Relaxed structures: IrIn2BiO8

In IrIn2BiO8, every In atom was replaced by Al or Tl. Each began in the structure of IrIn2BiO8, and the atoms and the lattice relaxed within its symmetry.

IrAl2BiO8 (Cmmm), spin-polarized, relaxed in PBEsol (VASP) (doubtful):
{"group": "Cmmm", "cell": {"a": 6.379, "b": 6.436, "c": 6.195}, "sites": [["Al", "4l", 0, 0.5, 0.2547], ["Bi", "2a", 0, 0, 0], ["Ir", "2d", 0, 0, 0.5], ["O", "4g", 0.1748, 0.5, 0], ["O", "4h", 0.1953, 0.5, 0.5], ["O", "8n", 0, 0.207, 0.27]]}

IrTl2BiO8 (Cmmm), spin-polarized, relaxed in PBEsol (VASP) (doubtful):
{"group": "Cmmm", "cell": {"a": 6.918, "b": 7.165, "c": 6.64}, "sites": [["Bi", "2a", 0, 0, 0], ["Ir", "2d", 0, 0, 0.5], ["O", "4g", 0.1962, 0.5, 0], ["O", "4h", 0.2225, 0.5, 0.5], ["O", "8n", 0, 0.1769, 0.2744], ["Tl", "4l", 0, 0.5, 0.2561]]}

IrAl2BiO8 (Cmmm), held on the lattice of IrIn2BiO8, spin-polarized, relaxed in r2SCAN (VASP):
{"group": "Cmmm", "cell": {"a": 6.746, "b": 6.927, "c": 6.558}, "sites": [["Al", "4l", 0, 0.5, 0.258], ["Bi", "2a", 0, 0, 0], ["Ir", "2d", 0, 0, 0.5], ["O", "4g", 0.1719, 0.5, 0], ["O", "4h", 0.1928, 0.5, 0.5], ["O", "8n", 0, 0.1951, 0.2752]]}

IrAl2BiO8 (Cmmm), held on the lattice of IrIn2BiO8, spin-polarized, relaxed in PBEsol (VASP):
{"group": "Cmmm", "cell": {"a": 6.745, "b": 6.931, "c": 6.561}, "sites": [["Al", "4l", 0, 0.5, 0.2565], ["Bi", "2a", 0, 0, 0], ["Ir", "2d", 0, 0, 0.5], ["O", "4g", 0.1703, 0.5, 0], ["O", "4h", 0.1949, 0.5, 0.5], ["O", "8n", 0, 0.1955, 0.2792]]}
